Crystal record: SbAlAs2 (P-4m2)

This crystal was derived from InAlP2 (P-4m2; itself made from InP by substitution) by replacing P by As, then replacing In by Sb.

Method
We optimised the atoms and lattice with plane-wave PBE in VASP, keeping the symmetry. For comparison we relaxed it with the machine-learned potential PET-OMat-S, r2SCAN (our DFT code) and PBEsol (our DFT code).

Computing times, on virtual CPUs of a shared Intel Xeon (Granite Rapids) server
Method | k-points | One run
PBE (VASP) | 8×8×6 | not given
PBEsol (our DFT code) | 8×8×6 | 14 s on 1 CPU
r2SCAN (our DFT code) | 8×8×6 | 30 s on 1 CPU
HSE06 (VASP) | 5×5×3 | not given
PET-OMat-S | n/a | under 1 s on 1 CPU
One run is the wall time to compute the 4-atom cell from scratch, at fixed geometry with those k-points, plus any analysis of its bands, orbitals and charges, which differs between methods.

A machine-learned potential finds that this structure, once disturbed, distorts and gains at least 138 meV per atom. The density of states is a broadened average over interpolated bands, and can be 20% or more from the value at the Fermi level itself. The Fermi velocity is from interpolated bands, which at times puts it 10 to 20% too low.

Structure
Tetragonal, P-4m2 (No. 115), with a = 4.206 Å, c = 6.460 Å
Al 1a (0, 0, 0)
As 2g (1/2, 0, 0.209)
Sb 1c (1/2, 1/2, 1/2)

Properties
Property | Method and value
Formation energy (eV/atom) | PBE gives 0.019, PET-OMat-S gives 0.035, r2SCAN gives −0.005, PBEsol gives 0.078
Volume per atom (Å³) | PBE gives 28.56, PET-OMat-S gives 28.62, r2SCAN gives 27.73, PBEsol gives 27.35
Density of states at E_F (states/eV per atom) | PBE gives 0.35, r2SCAN gives 0.32, PBEsol gives 0.37
Highest phonon at Γ (cm⁻¹) | PBE gives 302, PET-OMat-S gives 301, r2SCAN gives 315, PBEsol gives 316
Mean Fermi velocity (10⁵ m/s) | PBE gives 5.1, r2SCAN gives 5.3, PBEsol gives 5.4

It has no band gap in PBE.

Stability
At 0 K, PBE finds it unstable against strain.